Trigonal RuAu4 from first principles

The starting structure is that of RuRh4 (R-3m), with Rh replaced by Au.

How was it computed?
PBE: plane-wave DFT (our DFT code), gave the structure
SevenNet-0: machine-learned potential, relaxed for itself
r2SCAN: meta-GGA DFT (VASP), at the PBE geometry

Computing times, on virtual CPUs of a shared Intel Xeon (Granite Rapids) server
Method | k-points | One run
PBE (our DFT code) | 16×16×16 | 2.1 min on 6 CPUs
r2SCAN (VASP) | 16×16×16 | not given
SevenNet-0 | n/a | under 1 s on 1 CPU
One run is the wall time to compute the 5-atom cell from scratch, at fixed geometry with those k-points, plus any analysis of its bands, orbitals and charges, which differs between methods.

The density of states is a broadened average over interpolated bands, and can be 20% or more from the value at the Fermi level itself. Bulk RuAu4 was computed with parallel spins. At its relaxed geometry under PBE, the lower of two antiparallel starts ends within 15 meV per magnetic atom, so the true order is left open. The k-mesh alone can make changes of about 3% in the density of states, so its trend here is hardly resolved.

Where are the atoms?
The crystal is trigonal (R-3m). Its primitive cell in extended XYZ format, in Å:
5
Lattice="1.4364 -2.4879 0 2.8727 0 0 -1.4364 0.8293 11.9858" pbc="T T T"
Ru 0 0 0
Au 1.436 -0.829 2.276
Au 2.873 -1.659 4.743
Au 0 0 7.243
Au 1.436 -0.829 9.71

What is known of its stability?
At 0 K, SevenNet-0 finds it unstable, with imaginary vibration in a supercell of 80 atoms (down to 88i cm⁻¹). In PBE it is unstable against its elements.

What does the calculation predict?
Property | PBE | SevenNet-0 | r2SCAN
Formation energy (eV/atom) | 0.200 | 0.223 | n/a
Spin moment per atom (μB) | 0.20 | n/a | 0.31
Volume per atom (Å³) | 17.13 | 17.10 | n/a
Bulk modulus (GPa) | n/a | 125 | n/a
Density of states at E_F (states/eV per atom) | 0.68 | n/a | 0.49

It has no band gap in PBE, and the states at the Fermi level are mainly Ru d and Au d.